Computed properties of Mn7Co (R-3m)

Mn7Co was modelled from Fe7Co (R-3m) by replacing Fe by Mn.

We optimised the atoms and lattice with plane-wave PBEsol in our DFT code, keeping the symmetry. For comparison we relaxed it with the machine-learned potential SevenNet-0 and r2SCAN (VASP).

Computing times, on virtual CPUs of a shared AMD EPYC server
Method | k-points | One run
PBEsol (our DFT code) | 11×11×11 | 2.3 min on 1 CPU
r2SCAN (VASP) | 11×11×11 | not given
SevenNet-0 | n/a | under 1 s on 1 CPU
PBEsol+DMFT (w2dynamics) | 10×10×10 | not given
One run is the wall time to compute the 8-atom cell from scratch, at fixed geometry with those k-points, plus any analysis of its bands, orbitals and charges, which differs between methods. DMFT's k-points and times are for primitive cells, which can have fewer atoms, and one run covers its bands and all the iterations of its loop.

The formation energy's elemental references include antiferromagnetic fcc Mn. The density of states is a broadened average over interpolated bands, and can be 20% or more from the value at the Fermi level itself. Bulk Mn7Co was computed with parallel spins. At its relaxed geometry under PBEsol, one antiparallel start ends within 15 meV per magnetic atom, so the true order is left open.

Property | PBEsol | SevenNet-0 | r2SCAN
Formation energy (eV/atom) | 0.084 | 0.022 | n/a
Spin moment per atom (μB) | 1.16 | n/a | 3.53
Volume per atom (Å³) | 10.85 | 11.02 | n/a
Density of states at E_F (states/eV per atom) | 1.45 | n/a | 0.72

It has no band gap in PBEsol, and the states at the Fermi level are mainly Mn d. The hybrid HSE06 in our DFT code has no result, as its electronic state failed the program's own checks. Dynamical mean-field theory (PBEsol+DMFT in w2dynamics; U = 7.3 eV and J = 0.88 eV on Co d; U = 6 eV and J = 0.76 eV on Mn d) describes the paramagnet at 600 K. Such results depend on U and J. The paramagnet is a metal whose quasiparticles are damped, so its mass enhancement is rough. It has a mass enhancement of 3.1 and unscreened d moments of up to 1.9 μB.

At 0 K, PBEsol finds no imaginary vibration at the zone centre, though SevenNet-0 finds it unstable against strain. In PBEsol it is unstable against its elements.

The crystal is trigonal (R-3m). Its primitive cell in JSON:
{"lattice_angstrom": [[3.9439, 0.0, 0.0], [-1.9719, -3.4155, 0.0], [0.0, 2.277, -6.4409]], "species": ["Mn", "Mn", "Mn", "Mn", "Mn", "Mn", "Mn", "Co"], "fractional": [[0.0, 0.0, 0.0], [0.875, 0.75, 0.625], [0.125, 0.25, 0.375], [0.7486, 0.4973, 0.2459], [0.2514, 0.5027, 0.7541], [0.6249, 0.2497, 0.8746], [0.3751, 0.7503, 0.1254], [0.5, 0.0, 0.5]]}